Crystal record: Na2P2Te3S3 (Cm)

Na2P2Te3S3 was built from AgPS3 (C2/m) by replacing 50% of the S by Te in an ordered pattern, then replacing Ag by Na.

Method
The geometry is from PBE (VASP, 520 eV cutoff) under symmetry constraints.

Computing times, on virtual CPUs of a shared server
Method | k-points | One run
PBE (VASP) | 5×5×4 | 5.1 min on 1 CPU
One run is the wall time to compute the 10-atom cell from scratch, at fixed geometry with those k-points, plus any analysis of its bands, orbitals and charges, which differs between methods.

An atom moved by 0.8 Å as the cell relaxed, so its bonds may not be those that it was built with. The cell's proportions changed by 51% as it relaxed. Spin-orbit coupling is left out of the properties listed below, though the crystal holds Te. The formation energy's elemental references include orthorhombic P and the S8 molecule.

Properties
Property | PBE
Band gap (eV) | 0.99
Formation energy (eV/atom) | −0.343
Volume per atom (Å³) | 30.55
Harmonic-mean electron mass (m_e) | 1.100

In PBE the gap is indirect; the valence edge is mainly Te p; the conduction edge is mainly S p and P s. The machine-learned potential PET-OMat-S+D3(BJ) has no result, as it relaxes the crystal to another structure.

Structure
{"space_group": "Cm (No. 8)", "abc_angstrom": [10.78, 9.7, 7.025], "angles": [90, 123.71, 90], "sites": [["P", "2a", 0.6537, 0, 0.6845], ["P", "2a", 0.3366, 0, 0.2689], ["S", "2a", 0.2841, 0, 0.9459], ["Te", "2a", 0.756, 0, 0.1721], ["S", "4b", 0.4967, 0.1604, 0.4699], ["Te", "2a", 0.1186, 0, 0.2971], ["Te", "2a", 0.8729, 0, 0.6511], ["Na", "4b", 0.4924, 0.2178, 0.0203]]}

Na has 1 S at 2.91 and 2 Te at 3.19 to 3.21 Å.